Orthorhombic Cd4Sn2S4TeSe from first principles

This crystal was derived from Pb2SnS2Te (I4mm; itself made from PbS by substitution) by replacing 50% of the Te by Se in an ordered pattern, then replacing Pb by Cd.

The DFT code relaxed the cell in PBE, with the DFT code's soft PAW datasets, plane waves to 420 eV, Gaussian smearing of 0.1 eV. A copy was also relaxed with the machine-learned potential PET-OMAD-S.

Computing times, on virtual CPUs of a shared Intel Xeon (Granite Rapids) server
Method | k-points | One run
PBE | 5×5×5 | 3.3 min on 1 CPU
PET-OMAD-S | n/a | under 1 s on 1 CPU
One run is the wall time to compute the 12-atom cell from scratch, at fixed geometry with those k-points, plus any analysis of its bands, orbitals and charges, which differs between methods.

A machine-learned potential finds that this structure, once disturbed, distorts and gains at least 54 meV per atom. The density of states is a broadened average over interpolated bands, and can be 20% or more from the value at the Fermi level itself. The orbitals' densities at the program's own Fermi level add up to more than the PBE density of states. Two such values in three are over 10% too low, and some by half. The formation energy's elemental references include the S8 molecule.

The crystal is orthorhombic (Amm2). Its primitive cell in POSCAR format:
Cd4Sn2S4TeSe
1.0
0 -5.699 0
-5.7062 0 0
-2.8531 0 -9.0542
S Sn Se Te Cd
4 2 1 1 4
Direct
0.5 0.6686 0.6627
0 0.1702 0.6597
0 0.8183 0.3634
0.5 0.319 0.362
0 0.6748 0.6505
0.5 0.1759 0.6483
0 0.4898 0.0204
0.5 0.9826 0.0349
0 0.0214 0.9571
0.5 0.5172 0.9656
0.5 0.8234 0.3533
0 0.339 0.3221

At 0 K, PET-OMAD-S finds no imaginary vibration in a supercell of 48 atoms.

Property | PBE | PET-OMAD-S
Formation energy (eV/atom) | −0.421 | −0.441
Volume per atom (Å³) | 24.54 | 22.86
Bulk modulus (GPa) | n/a | 47
Density of states within 0.4 eV of E_F (states/eV per atom) | 0.17 | n/a

It has no band gap in PBE.